Computed properties of TiHfSiN (R3m)

The starting structure is that of HfZrCN (R3m), with C replaced by Si and Zr replaced by Ti.

The geometry is from PBEsol (VASP, 520 eV cutoff) under symmetry constraints. Values from the machine-learned potential PET-MAD-S 1.6 follow a separate relaxation.

Computing times, on virtual CPUs of a shared server
Method | k-points | One run
PBEsol (VASP) | 14×14×14 | 5.1 min on 1 CPU
LAK (VASP) | 14×14×14 | 13 min on 2 CPUs
PET-MAD-S 1.6 | n/a | under 1 s on 1 CPU
One run is the wall time to compute the 4-atom cell from scratch, at fixed geometry with those k-points, plus any analysis of its bands, orbitals and charges, which differs between methods.

A machine-learned potential finds that this structure, once disturbed, distorts and gains at least 28 meV per atom. The density of states is a broadened average over interpolated bands, and can be 20% or more from the value at the Fermi level itself. The Fermi velocity is from interpolated bands, which at times puts it 10 to 20% too low.

The crystal is trigonal (R3m). Its primitive cell in POSCAR format:
TiHfSiN
1.0
-3.0749 0 0
1.5375 -2.663 0
1.5375 0.8877 6.6012
N Si Ti Hf
1 1 1 1
Direct
0.5097 0.7548 0.2645
0.4918 0.2459 0.7376
0.9534 0.4767 0.4301
0.0452 0.0226 0.0677

Property | Method and value
Formation energy (eV/atom) | PBEsol gives −1.192, PET-MAD-S 1.6 gives −1.172
Volume per atom (Å³) | PBEsol gives 13.51, PET-MAD-S 1.6 gives 13.79
Bulk modulus (GPa) | PET-MAD-S 1.6 gives 164
Density of states at E_F (states/eV per atom) | PBEsol gives 0.55
Mean Fermi velocity (10⁵ m/s) | PBEsol gives 4.7

It has no band gap in PBEsol, and the states at the Fermi level are mainly Ti d and Hf d.

At 0 K, PET-MAD-S 1.6 finds it unstable, with imaginary vibration in a supercell of 16 atoms (down to 113i cm⁻¹).